Relaxed structures: TiSi2

In TiSi2, a fraction x of the Si atoms was replaced by Ge. Every composition used one cell of 12 atoms with 8 of these sites, and the atoms and the lattice relaxed.

TiSi2 (P21/m), relaxed in r2SCAN (our DFT code):
{"group": "P2_1/m", "cell": {"a": 3.528, "b": 3.563, "c": 6.984, "beta": 104.61}, "sites": [["Si", "2e", 0.2496, 0.75, 0.4992], ["Si", "2e", 0.4415, 0.25, 0.8832], ["Ti", "2e", 0.1032, 0.25, 0.2063]]}

TiSi2 (P21/m), relaxed in SG4 (VASP):
{"group": "P2_1/m", "cell": {"a": 3.517, "b": 3.556, "c": 6.875, "beta": 104.8}, "sites": [["Si", "2e", 0.2495, 0.75, 0.4989], ["Si", "2e", 0.4394, 0.25, 0.879], ["Ti", "2e", 0.1022, 0.25, 0.2041]]}

TiSi2 (P21/m), relaxed in HSE06 (our DFT code):
{"group": "P2_1/m", "cell": {"a": 3.518, "b": 3.553, "c": 6.95, "beta": 104.64}, "sites": [["Si", "2e", 0.2496, 0.75, 0.4992], ["Si", "2e", 0.4405, 0.25, 0.8812], ["Ti", "2e", 0.103, 0.25, 0.2061]]}

Ti4Si5Ge3 (Cm), relaxed in SG4 (VASP):
{"group": "Cm", "cell": {"a": 7.119, "b": 7.181, "c": 7.046, "beta": 104.64}, "sites": [["Ge", "2a", 0.2505, 0, 0.5021], ["Ge", "4b", 0.1552, 0.2495, 0.1207], ["Si", "2a", 0.0927, 0.5, 0.8715], ["Si", "2a", 0.093, 0, 0.871], ["Si", "2a", 0.2507, 0.5, 0.5028], ["Si", "4b", 0.0005, 0.2499, 0.5022], ["Ti", "2a", 0.4254, 0.5, 0.2099], ["Ti", "2a", 0.4294, 0, 0.2096], ["Ti", "4b", 0.3235, 0.2518, 0.7936]]}

TiSiGe (Pm), relaxed in r2SCAN (our DFT code):
{"group": "Pm", "cell": {"a": 3.59, "b": 3.61, "c": 7.228, "beta": 104.38}, "sites": [["Ge", "1a", 0.7507, 0, 0.5016], ["Ge", "1b", 0.5576, 0.5, 0.1151], ["Si", "1a", 0.4385, 0, 0.8772], ["Si", "1b", 0.2513, 0.5, 0.5025], ["Ti", "1a", 0.1062, 0, 0.2121], ["Ti", "1b", 0.8956, 0.5, 0.7915]]}

TiSiGe (Pm), relaxed in PBEsol (our DFT code):
{"group": "Pm", "cell": {"a": 3.575, "b": 3.604, "c": 7.118, "beta": 104.54}, "sites": [["Ge", "1a", 0.7509, 0, 0.5018], ["Ge", "1b", 0.5594, 0.5, 0.1187], ["Si", "1a", 0.4368, 0, 0.8738], ["Si", "1b", 0.2513, 0.5, 0.5024], ["Ti", "1a", 0.1049, 0, 0.2096], ["Ti", "1b", 0.8967, 0.5, 0.7936]]}

TiSiGe (Pm), relaxed in SG4 (VASP):
{"group": "Pm", "cell": {"a": 3.577, "b": 3.605, "c": 7.089, "beta": 104.6}, "sites": [["Ge", "1a", 0.7509, 0, 0.5019], ["Ge", "1b", 0.5599, 0.5, 0.1197], ["Si", "1a", 0.4365, 0, 0.8731], ["Si", "1b", 0.2512, 0.5, 0.5024], ["Ti", "1a", 0.1045, 0, 0.2086], ["Ti", "1b", 0.897, 0.5, 0.7943]]}

TiSiGe (Pm), relaxed in HSE06 (our DFT code):
{"group": "Pm", "cell": {"a": 3.58, "b": 3.601, "c": 7.181, "beta": 104.43}, "sites": [["Ge", "1a", 0.7508, 0, 0.5016], ["Ge", "1b", 0.5588, 0.5, 0.1176], ["Si", "1a", 0.4372, 0, 0.8745], ["Si", "1b", 0.2512, 0.5, 0.5023], ["Ti", "1a", 0.1059, 0, 0.2117], ["Ti", "1b", 0.8961, 0.5, 0.7924]]}

Ti2SiGe3 (Pm), relaxed in r2SCAN (our DFT code):
{"group": "Pm", "cell": {"a": 3.612, "b": 3.639, "c": 7.348, "beta": 104.23}, "sites": [["Ge", "1a", 0.5621, 0, 0.1242], ["Ge", "1b", 0.4378, 0.5, 0.8755], ["Ge", "1b", 0.75, 0.5, 0.5], ["Si", "1a", 0.25, 0, 0.5001], ["Ti", "1a", 0.8925, 0, 0.7847], ["Ti", "1b", 0.1077, 0.5, 0.2155]]}

Ti2SiGe3 (Pm), relaxed in PBEsol (our DFT code):
{"group": "Pm", "cell": {"a": 3.597, "b": 3.632, "c": 7.228, "beta": 104.4}, "sites": [["Ge", "1a", 0.4361, 0, 0.8724], ["Ge", "1a", 0.75, 0, 0.5001], ["Ge", "1b", 0.5637, 0.5, 0.1275], ["Si", "1b", 0.25, 0.5, 0.4999], ["Ti", "1a", 0.1064, 0, 0.2126], ["Ti", "1b", 0.8937, 0.5, 0.7875]]}

Ti2SiGe3 (Pm), relaxed in SG4 (VASP):
{"group": "Pm", "cell": {"a": 3.599, "b": 3.633, "c": 7.197, "beta": 104.47}, "sites": [["Ge", "1a", 0.4356, 0, 0.8715], ["Ge", "1a", 0.75, 0, 0.5001], ["Ge", "1b", 0.5643, 0.5, 0.1283], ["Si", "1b", 0.25, 0.5, 0.4999], ["Ti", "1a", 0.106, 0, 0.2116], ["Ti", "1b", 0.8941, 0.5, 0.7885]]}

TiGe2 (P21/m), relaxed in r2SCAN (our DFT code):
{"group": "P2_1/m", "cell": {"a": 3.654, "b": 3.675, "c": 7.406, "beta": 104.28}, "sites": [["Ge", "2e", 0.2502, 0.75, 0.5002], ["Ge", "2e", 0.4386, 0.25, 0.8774], ["Ti", "2e", 0.1065, 0.25, 0.2126]]}

TiGe2 (P21/m), relaxed in PBEsol (our DFT code):
{"group": "P2_1/m", "cell": {"a": 3.638, "b": 3.669, "c": 7.284, "beta": 104.46}, "sites": [["Ge", "2e", 0.2501, 0.75, 0.5001], ["Ge", "2e", 0.4371, 0.25, 0.8744], ["Ti", "2e", 0.1049, 0.25, 0.2097]]}

TiGe2 (P21/m), relaxed in SG4 (VASP):
{"group": "P2_1/m", "cell": {"a": 3.64, "b": 3.67, "c": 7.253, "beta": 104.52}, "sites": [["Ge", "2e", 0.2501, 0.75, 0.5001], ["Ge", "2e", 0.4366, 0.25, 0.8736], ["Ti", "2e", 0.1045, 0.25, 0.2087]]}
